Relaxed structures: Ba2ScSnO6

In Ba2ScSnO6, every Sn atom was replaced by Ti, Zr or Hf. Each began in the structure of Ba2ScSnO6, and the atoms and the lattice relaxed within its symmetry.

Ba2ScSnO6 (Fm-3m), relaxed in LDA (our DFT code):
{"group": "Fm-3m", "cell": {"a": 8.192}, "sites": [["Ba", "8c", 0.25, 0.25, 0.25], ["O", "24e", 0, 0, 0.251], ["Sc", "4a", 0, 0, 0], ["Sn", "4b", 0, 0, 0.5]]}

Ba2ScSnO6 (Fm-3m), relaxed in TM (VASP):
{"group": "Fm-3m", "cell": {"a": 8.337}, "sites": [["Ba", "8c", 0.25, 0.25, 0.25], ["O", "24e", 0, 0, 0.2517], ["Sc", "4a", 0, 0, 0], ["Sn", "4b", 0, 0, 0.5]]}

Ba2ScTiO6 (Fm-3m), relaxed in LDA (our DFT code):
{"group": "Fm-3m", "cell": {"a": 8.035}, "sites": [["Ba", "8c", 0.25, 0.25, 0.25], ["O", "24e", 0, 0, 0.2579], ["Sc", "4a", 0, 0, 0], ["Ti", "4b", 0, 0, 0.5]]}

Ba2ScTiO6 (Fm-3m), relaxed in TM (VASP):
{"group": "Fm-3m", "cell": {"a": 8.182}, "sites": [["Ba", "8c", 0.25, 0.25, 0.25], ["O", "24e", 0, 0, 0.2582], ["Sc", "4a", 0, 0, 0], ["Ti", "4b", 0, 0, 0.5]]}

Ba2ScZrO6 (Fm-3m), relaxed in TM (VASP):
{"group": "Fm-3m", "cell": {"a": 8.399}, "sites": [["Ba", "8c", 0.25, 0.25, 0.25], ["O", "24e", 0, 0, 0.2506], ["Sc", "4a", 0, 0, 0], ["Zr", "4b", 0, 0, 0.5]]}

Ba2ScHfO6 (Fm-3m), relaxed in TM (VASP):
{"group": "Fm-3m", "cell": {"a": 8.359}, "sites": [["Ba", "8c", 0.25, 0.25, 0.25], ["Hf", "4b", 0, 0, 0.5], ["O", "24e", 0, 0, 0.2521], ["Sc", "4a", 0, 0, 0]]}

Ba2ScTiO6 (Fm-3m), held on the lattice of Ba2ScSnO6, relaxed in LDA (our DFT code):
{"group": "Fm-3m", "cell": {"a": 8.192}, "sites": [["Ba", "8c", 0.25, 0.25, 0.25], ["O", "24e", 0, 0, 0.2586], ["Sc", "4a", 0, 0, 0], ["Ti", "4b", 0, 0, 0.5]]}

Ba2ScTiO6 (Fm-3m), held on the lattice of Ba2ScSnO6, relaxed in TM (VASP):
{"group": "Fm-3m", "cell": {"a": 8.337}, "sites": [["Ba", "8c", 0.25, 0.25, 0.25], ["O", "24e", 0, 0, 0.259], ["Sc", "4a", 0, 0, 0], ["Ti", "4b", 0, 0, 0.5]]}
